Orthorhombic MgAs2 from first principles

MgAs2 was derived from MgP2 (Pna21) by replacing P by As.

Method
VASP relaxed the cell in r2SCAN, with PBE PAW potentials (Mg, As), a 450 eV cutoff, Gaussian smearing of 0.02 eV. A copy was also relaxed with the hybrid HSE06 (VASP), PBEsol (VASP) and the machine-learned potential MACE-MPA-0.

Computing times, on virtual CPUs of a shared Intel Xeon server
Method | k-points | One run
r2SCAN (VASP) | 3×5×5 | not given
r2SCAN (GPAW) | 3×5×5 | 3.9 min on 4 CPUs
PBEsol (VASP) | 3×5×5 | not given
GLLB-SC (GPAW) | 3×5×5 | 3.9 min on 2 CPUs
TASK (GPAW) | 3×5×5 | 4.7 min on 2 CPUs
RS-DDH (VASP) | 2×3×3 | not given
HSE06 (VASP) | 2×3×3 | not given
MACE-MPA-0 | n/a | under 1 s on 1 CPU
One run is the wall time to compute the 12-atom cell from scratch, at fixed geometry with those k-points, plus any analysis of its bands, orbitals and charges, which differs between methods. One run of RS-DDH (VASP) leaves out the run for its permittivity. Semilocal runs correct the energies, forces and stresses of HSE06 (VASP) for a coarse k-mesh, and a single run's time leaves them out.

The HSE06 k-mesh is coarse, which can put its gap about 0.05 eV off.

Structure
Orthorhombic, Pna21 (No. 33), with a = 10.244 Å, b = 5.613 Å, c = 5.602 Å
Mg 4a (0.3526, 0.393, 0.500)
As 4a (0.0033, 0.256, 0.850), 4a (0.3687, 0.061, 0.164)

Mg has 4 As at 2.62 to 2.65 Å.

Properties
Property | r2SCAN | HSE06 | PBEsol | MACE-MPA-0
Band gap (eV) | 1.36 | 1.81 | 1.03 | n/a
Formation energy (eV/atom) | −0.399 | −0.398 | −0.237 | −0.289
Volume per atom (Å³) | 26.85 | 26.84 | 26.81 | 27.56
Mean static permittivity | n/a | n/a | 11.2 | n/a
Bulk modulus (GPa) | 48 | n/a | 45 | 52
Harmonic-mean electron mass (m_e) | 0.470 | 0.450 | 0.465 | n/a
Harmonic-mean hole mass (m_e) | 0.87 | 0.82 | 0.80 | n/a
Long-wavelength refractive index | n/a | n/a | 3.07 | n/a
Shear modulus (GPa) | 20 | n/a | 16 | 14
Debye temperature from elasticity (K) | 261 | n/a | 238 | 225

In r2SCAN the gap is indirect; the valence edge is mainly As p; the conduction edge is mainly As p and As s.

Stability
At 0 K, PBEsol finds no imaginary vibration at the zone centre.